Relaxed structures: Ag3CuSn2

In Ag3CuSn2, every Ag atom was replaced by Pd, In or Au. Each began in the structure of Ag3CuSn2, and the atoms and the lattice relaxed within its symmetry.

Ag3CuSn2 (Immm), relaxed in r2SCAN (VASP):
{"group": "Immm", "cell": {"a": 4.171, "b": 4.268, "c": 13.183}, "sites": [["Ag", "2b", 0, 0.5, 0.5], ["Ag", "4i", 0, 0, 0.1415], ["Cu", "2d", 0, 0.5, 0], ["Sn", "4i", 0, 0, 0.354]]}

Ag3CuSn2 (Immm), relaxed in PBE (CP2K):
{"group": "Immm", "cell": {"a": 4.26, "b": 4.298, "c": 13.428}, "sites": [["Ag", "2d", 0, 0.5, 0], ["Ag", "4i", 0, 0, 0.1352], ["Cu", "2b", 0, 0.5, 0.5], ["Sn", "4i", 0, 0, 0.3474]]}

Pd3CuSn2 (Immm), unstable to distortion according to a learned potential, relaxed in PBEsol (VASP) (doubtful: it relaxed to a cell whose proportions differ from the given one's by over 8%):
{"group": "Immm", "cell": {"a": 3.524, "b": 4.184, "c": 13.567}, "sites": [["Cu", "2b", 0, 0.5, 0.5], ["Pd", "2d", 0, 0.5, 0], ["Pd", "4i", 0, 0, 0.1404], ["Sn", "4i", 0, 0, 0.3397]]}

Pd3CuSn2 (Immm), unstable to distortion according to a learned potential, relaxed in PBE (CP2K):
{"group": "Immm", "cell": {"a": 3.653, "b": 4.259, "c": 13.845}, "sites": [["Cu", "2b", 0, 0.5, 0.5], ["Pd", "2d", 0, 0.5, 0], ["Pd", "4i", 0, 0, 0.1386], ["Sn", "4i", 0, 0, 0.339]]}

Au3CuSn2 (Immm), relaxed in PBEsol (VASP) (doubtful: it relaxed to a cell whose proportions differ from the given one's by over 8%):
{"group": "Immm", "cell": {"a": 3.954, "b": 4.234, "c": 13.496}, "sites": [["Au", "2d", 0, 0.5, 0], ["Au", "4i", 0, 0, 0.1363], ["Cu", "2b", 0, 0.5, 0.5], ["Sn", "4i", 0, 0, 0.3388]]}

Au3CuSn2 (Immm), relaxed in PBE (CP2K) (doubtful: it relaxed to a cell whose proportions differ from the given one's by over 8%):
{"group": "Immm", "cell": {"a": 3.906, "b": 4.3, "c": 14.426}, "sites": [["Au", "2d", 0, 0.5, 0], ["Au", "4i", 0, 0, 0.1313], ["Cu", "2b", 0, 0.5, 0.5], ["Sn", "4i", 0, 0, 0.331]]}

In3CuSn2 (Immm), held on the lattice of Ag3CuSn2, relaxed in r2SCAN (VASP):
{"group": "Immm", "cell": {"a": 4.171, "b": 4.268, "c": 13.182}, "sites": [["Cu", "2d", 0, 0.5, 0], ["In", "2b", 0, 0.5, 0.5], ["In", "4i", 0, 0, 0.1466], ["Sn", "4i", 0, 0, 0.3527]]}

In3CuSn2 (Immm), held on the lattice of Ag3CuSn2, relaxed in PBEsol (VASP):
{"group": "Immm", "cell": {"a": 4.094, "b": 4.18, "c": 13.204}, "sites": [["Cu", "2b", 0, 0.5, 0.5], ["In", "2d", 0, 0.5, 0], ["In", "4i", 0, 0, 0.143], ["Sn", "4i", 0, 0, 0.3471]]}

In3CuSn2 (Immm), held on the lattice of Ag3CuSn2, relaxed in PBE (CP2K):
{"group": "Immm", "cell": {"a": 4.26, "b": 4.298, "c": 13.425}, "sites": [["Cu", "2b", 0, 0.5, 0.5], ["In", "2d", 0, 0.5, 0], ["In", "4i", 0, 0, 0.1426], ["Sn", "4i", 0, 0, 0.3484]]}
